Relaxed structures: BaSrAg2AsSb

In BaSrAg2AsSb, every As atom was replaced by P or Bi. Each began in the structure of BaSrAg2AsSb, and the atoms and the lattice relaxed within its symmetry.

BaSrAg2PSb (Imm2), relaxed in PBEsol (VASP):
{"group": "Imm2", "cell": {"a": 4.6, "b": 17.366, "c": 7.968}, "sites": [["Ag", "2a", 0, 0, 0.6655], ["Ag", "2b", 0, 0.5, 0.6676], ["Ag", "4d", 0, 0.249, 0.3332], ["Ba", "4d", 0, 0.1321, 0.9992], ["P", "4d", 0, 0.2488, 0.6661], ["Sb", "2a", 0, 0, 0.3357], ["Sb", "2b", 0, 0.5, 0.3302], ["Sr", "4d", 0, 0.369, 0.002]]}

BaSrAg2BiSb (Imm2), relaxed in PBEsol (VASP):
{"group": "Imm2", "cell": {"a": 4.831, "b": 17.69, "c": 8.357}, "sites": [["Ag", "2a", 0, 0, 0.3351], ["Ag", "2b", 0, 0.5, 0.3309], ["Ag", "4d", 0, 0.25, 0.6673], ["Ba", "4d", 0, 0.1237, 0.0002], ["Bi", "4d", 0, 0.249, 0.3338], ["Sb", "2a", 0, 0, 0.663], ["Sb", "2b", 0, 0.5, 0.671], ["Sr", "4d", 0, 0.3769, 0.9988]]}

BaSrAg2PSb (Imm2), held on the lattice of BaSrAg2AsSb, relaxed in r2SCAN (VASP):
{"group": "Imm2", "cell": {"a": 4.71, "b": 17.737, "c": 8.163}, "sites": [["Ag", "2a", 0, 0, 0.6679], ["Ag", "2b", 0, 0.5, 0.6654], ["Ag", "4d", 0, 0.251, 0.3332], ["Ba", "4d", 0, 0.3681, 0.999], ["P", "4d", 0, 0.2517, 0.6655], ["Sb", "2a", 0, 0, 0.3298], ["Sb", "2b", 0, 0.5, 0.3363], ["Sr", "4d", 0, 0.1304, 0.0026]]}

BaSrAg2PSb (Imm2), held on the lattice of BaSrAg2AsSb, relaxed in PBEsol (VASP):
{"group": "Imm2", "cell": {"a": 4.657, "b": 17.439, "c": 8.064}, "sites": [["Ag", "2a", 0, 0, 0.3323], ["Ag", "2b", 0, 0.5, 0.3346], ["Ag", "4d", 0, 0.251, 0.6668], ["Ba", "4d", 0, 0.3679, 0.0009], ["P", "4d", 0, 0.2511, 0.334], ["Sb", "2a", 0, 0, 0.6698], ["Sb", "2b", 0, 0.5, 0.6643], ["Sr", "4d", 0, 0.1308, 0.9978]]}
